Ir2Cu3Al3 (C2/m)

This crystal was modelled from Ag2Cu3Al3 (C2/m; itself made from AgCu3 by substitution) by replacing Ag by Ir.

Structure relaxed by r2SCAN in the program VASP. Relaxed separately: PBEsol (VASP).

Computing times, on virtual CPUs of a shared AMD EPYC server
Method | k-points | One run
r2SCAN (VASP) | 9×9×7 | not given
r2SCAN (GPAW) | 9×9×7 | 4.6 min on 8 CPUs
PBEsol (VASP) | 9×9×7 | not given
SCAN (VASP) | 9×9×7 | not given
One run is the wall time to compute the 8-atom cell from scratch, at fixed geometry with those k-points, plus any analysis of its bands, orbitals and charges, which differs between methods.

The cell's proportions changed by 25% as it relaxed. The density of states is a broadened average over interpolated bands, and can be 20% or more from the value at the Fermi level itself.

The crystal is monoclinic (C2/m). Its primitive cell in JSON:
{"lattice_angstrom": [[4.3693, -2.0168, 0.4266], [4.3693, 2.0168, 0.4266], [-2.832, 0.0, 5.6674]], "species": ["Al", "Al", "Al", "Cu", "Cu", "Cu", "Ir", "Ir"], "fractional": [[0.749, 0.749, 0.3402], [0.251, 0.251, 0.6598], [0.5, 0.5, 0.5], [0.7439, 0.7439, 0.8932], [0.2561, 0.2561, 0.1068], [0.5, 0.5, 0.0], [0.9736, 0.9736, 0.7224], [0.0264, 0.0264, 0.2776]]}

Formation energy (eV/atom): r2SCAN gives −0.474, PBEsol gives −0.417
Volume per atom (Å³): r2SCAN gives 13.09, PBEsol gives 13.02
Density of states at E_F (states/eV per atom): r2SCAN gives 0.27, PBEsol gives 0.30

It has no band gap in r2SCAN. The machine-learned potential PET-OMat-S has no result, as it relaxes the crystal to another structure.